Relaxed structures: Ga5PAs2Sb2

One point defect at a time was put into Ga5PAs2Sb2: Ga vacancy (site 2 of 5); As-on-Ga antisite (site 3 of 5); As-on-Sb antisite (site 1 of 2). The perfect cell has 30 atoms. Its lattice was held, and the atoms relaxed.

Ga5PAs2Sb2 (Cm), relaxed in PBEsol (VASP):
{"group": "Cm", "cell": {"a": 7.109, "b": 4.104, "c": 16.933, "beta": 98.04}, "sites": [["As", "2a", 0.1534, 0.5, 0.9589], ["As", "2a", 0.3498, 0.5, 0.549], ["Ga", "2a", 0.0018, 0, 0.0048], ["Ga", "2a", 0.1043, 0.5, 0.8139], ["Ga", "2a", 0.1984, 0, 0.5947], ["Ga", "2a", 0.3014, 0.5, 0.4035], ["Ga", "2a", 0.3944, 0, 0.1843], ["P", "2a", 0.0482, 0, 0.1457], ["Sb", "2a", 0.2504, 0, 0.7525], ["Sb", "2a", 0.4478, 0, 0.3427]]}

A neutral Ga vacancy (site 2 of 5) in Ga5PAs2Sb2 (Cm), 30-atom cell, relaxed in PBEsol (VASP):
29
Lattice="-6.1562 -3.5543 0 6.1562 -3.5543 0 2.0521 1.1848 16.7662" pbc="T T T"
As 0.009 -4.734 0.609
As -2.048 -1.19 0.584
As 2.05 -1.179 0.584
Ga -2.054 -1.185 3.034
Ga 2.051 -1.186 3.034
Ga -0.005 -4.742 3.072
Sb -4.094 -2.379 4.114
Sb -0.003 -2.357 4.114
Sb 4.087 -2.38 4.119
Ga 2.041 -5.923 6.807
Ga -0.005 -2.379 6.807
Ga 4.105 -2.369 6.821
As -2.037 -3.565 7.607
As 2.024 -3.57 7.606
As 6.154 -3.536 7.607
Ga 1.506 -3.87 10.096
Ga -1.521 -3.834 10.102
Ga 6.179 -2.954 10.102
Sb 4.099 -4.719 10.75
Sb 2.067 -1.199 10.75
Sb -0.001 -4.74 13.041
Ga 4.105 -4.736 13.387
Ga 2.055 -1.185 13.387
P -4.05 -2.397 14.194
P 4.052 -2.4 14.2
P 0.004 -2.309 14.194
Ga 2.043 -5.911 16.562
Ga 0.007 -2.384 16.562
Ga 4.116 -2.362 16.566

A neutral As-on-Ga antisite (site 3 of 5) in Ga5PAs2Sb2 (Cm), 30-atom cell, spin-polarized, relaxed in PBEsol (VASP):
30
Lattice="-6.1562 -3.5543 0 6.1562 -3.5543 0 2.0521 1.1848 16.7662" pbc="T T T"
As 0.005 -4.743 0.701
As -2.044 -1.18 0.711
As 2.051 -1.179 0.701
Ga -0.006 -4.75 3.132
Ga -2.043 -1.179 3.136
Ga 2.04 -1.185 3.132
Sb -4.094 -2.363 4.101
Sb -0.002 -2.387 4.117
Sb 4.088 -2.363 4.117
Ga 0.029 -2.386 6.739
Ga -4.045 -2.336 6.722
Ga 4.104 -2.336 6.739
As 0.04 0.023 7.284
As -2.027 -3.534 7.542
As 2.082 -3.543 7.542
As -0.021 -0.012 9.921
Ga 2.054 -3.573 9.982
Ga -2.068 -3.543 9.982
Sb -0.014 -4.716 11.072
Sb -2.086 -1.204 11.12
Sb 2.065 -1.208 11.072
Ga -0.017 -4.759 13.736
Ga 2.026 -1.189 13.736
Ga -2.066 -1.193 13.769
P -4.126 -2.382 14.359
P -0.015 -2.38 14.361
P 4.087 -2.377 14.361
Ga 0.003 -2.367 16.73
Ga 4.108 -2.368 16.73
Ga 2.047 1.182 16.717

A neutral As-on-Sb antisite (site 1 of 2) in Ga5PAs2Sb2 (Cm), 30-atom cell, relaxed in PBEsol (VASP):
30
Lattice="-6.1562 -3.5543 0 6.1562 -3.5543 0 2.0521 1.1848 16.7662" pbc="T T T"
As 0.009 -4.734 0.695
As -2.05 -1.192 0.678
As 2.047 -1.179 0.678
Ga 0.002 -4.738 3.146
Ga -2.053 -1.189 3.121
Ga 2.048 -1.184 3.121
Sb -4.098 -2.375 4.17
Sb -0.002 -2.362 4.17
Sb 4.094 -2.375 4.16
Ga -4.098 -2.373 6.83
Ga 0 -2.363 6.83
Ga 4.098 -2.373 6.824
As -2.036 -3.564 7.612
As 2.037 -3.563 7.613
As 6.155 -3.536 7.612
Ga -1.946 -3.615 10.073
Ga 1.948 -3.614 10.074
Ga 6.157 -3.432 10.073
As 0.001 -4.739 11.007
Sb -2.051 -1.185 10.989
Sb 2.053 -1.184 10.989
Ga -0.001 -4.74 13.529
Ga -2.053 -1.186 13.624
Ga 2.051 -1.185 13.624
P 2.042 -5.918 14.287
P 0 -2.381 14.287
P 4.111 -2.366 14.287
Ga 2.041 -5.913 16.654
Ga 0.004 -2.384 16.654
Ga 4.115 -2.363 16.654
